Bi5SbWO12 (P1)

Bi5SbWO12 was modelled from Bi6WO12 (R-3) by replacing 16.7% of the Bi by Sb in an ordered pattern. The last r2SCAN run on this cell left a force of 0.06 eV/Å, so it isn't at rest in the electronic state that this run found.

Method
Structure relaxed by r2SCAN in our DFT code. Also run on that structure: the hybrid HSE06 (VASP). Relaxed separately: PBEsol (our DFT code).

Computing times, on virtual CPUs of a shared AMD EPYC server
Method | k-points | One run
r2SCAN (our DFT code) | 3×3×3 | 2 min on 1 CPU
PBEsol (our DFT code) | 3×3×3 | 75 s on 1 CPU
DSH (VASP) | 2×2×2 | not given
HSE06 (VASP) | 2×2×2 | not given
One run is the wall time to compute the 19-atom cell from scratch, at fixed geometry with those k-points, plus any analysis of its bands, orbitals and charges, which differs between methods. One run of DSH (VASP) leaves out the run for its permittivity.

Spin-orbit coupling is left out of the properties listed below, though the crystal holds Bi, Sb and W.

Structure
The crystal is triclinic (P1). Its primitive cell in POSCAR format:
Bi5SbWO12
1.0
3.157 5.1652 3.0198
-6.1334 -0.1621 3.1127
2.9674 -5.1569 3.1876
O W Sb Bi
12 1 1 5
Direct
0.0812 0.296 0.9869
0.9085 0.7213 0.0094
0.2832 0.0094 0.0749
0.7122 0.017 0.9253
0.9838 0.07 0.2834
0.0129 0.9351 0.7165
0.5918 0.834 0.4626
0.4213 0.1699 0.5526
0.8191 0.4579 0.5786
0.1912 0.5296 0.4054
0.4557 0.5552 0.787
0.5342 0.4356 0.2036
0.9991 0.9974 0.0025
0.2912 0.5531 0.1493
0.7053 0.4171 0.8486
0.5759 0.1506 0.298
0.4281 0.8436 0.7077
0.1533 0.2895 0.5825
0.852 0.7176 0.4251

Stability
At 0 K, r2SCAN finds no imaginary vibration at the zone centre.

Properties
Property | Method and value
Band gap (eV) | r2SCAN gives 2.56, HSE06 gives 3.24, PBEsol gives 2.03
Formation energy (eV/atom) | r2SCAN gives −1.545, PBEsol gives −1.496
Volume per atom (Å³) | r2SCAN gives 15.51, PBEsol gives 15.04
Mean static permittivity | r2SCAN gives 40.7, PBEsol gives 47.5
Bulk modulus (GPa) | PBEsol gives 79

In r2SCAN the gap is indirect; the valence edge is mainly O p.